Computed properties of ZnAl2Se2Te2 (C2)

The starting structure is that of CdIn2Te4 (I-4), with Cd replaced by Zn and In replaced by Al and half of the Te replaced by Se in one ordered arrangement.

Method
We optimised the atoms and lattice with plane-wave PBEsol in VASP, keeping the symmetry. For comparison we relaxed it with the machine-learned potential MACE-MPA-0.

Computing times, on virtual CPUs of a shared server
Method | k-points | One run
PBEsol (VASP) | 5×5×6 | not given
rSCAN (GPAW) | 5×5×6 | 6.8 min on 8 CPUs
PBE0 (VASP) | 3×3×3 | not given
MACE-MPA-0 | n/a | under 1 s on 1 CPU
One run is the wall time to compute the 7-atom cell from scratch, at fixed geometry with those k-points, plus any analysis of its bands, orbitals and charges, which differs between methods.

Structure
The crystal is monoclinic (C2). Its primitive cell in POSCAR format:
ZnAl2Se2Te2
1.0
4.03 -5.604 0.0084
4.03 5.604 0.0084
-4.0217 0 4.1578
Al Zn Se Te
2 1 2 2
Direct
0.5078 0.4922 0
0.7397 0.2603 0.5
0.0055 0.9945 0
0.8819 0.6157 0.0051
0.3843 0.1181 0.9949
0.1397 0.409 0.5032
0.591 0.8603 0.4968

Al has 2 Se at 2.42 to 2.43 and 2 Te at 2.61 to 2.62 Å; Zn has 2 Se at 2.50 and 2 Te at 2.63 Å.

Stability
At 0 K, PBEsol finds no imaginary vibration at the zone centre.

Properties
Method | Formation energy (eV/atom) | Bulk modulus (GPa) | Shear modulus (GPa)
PBEsol | −0.581 | 38 | 22
MACE-MPA-0 | −0.655 | 38 | 21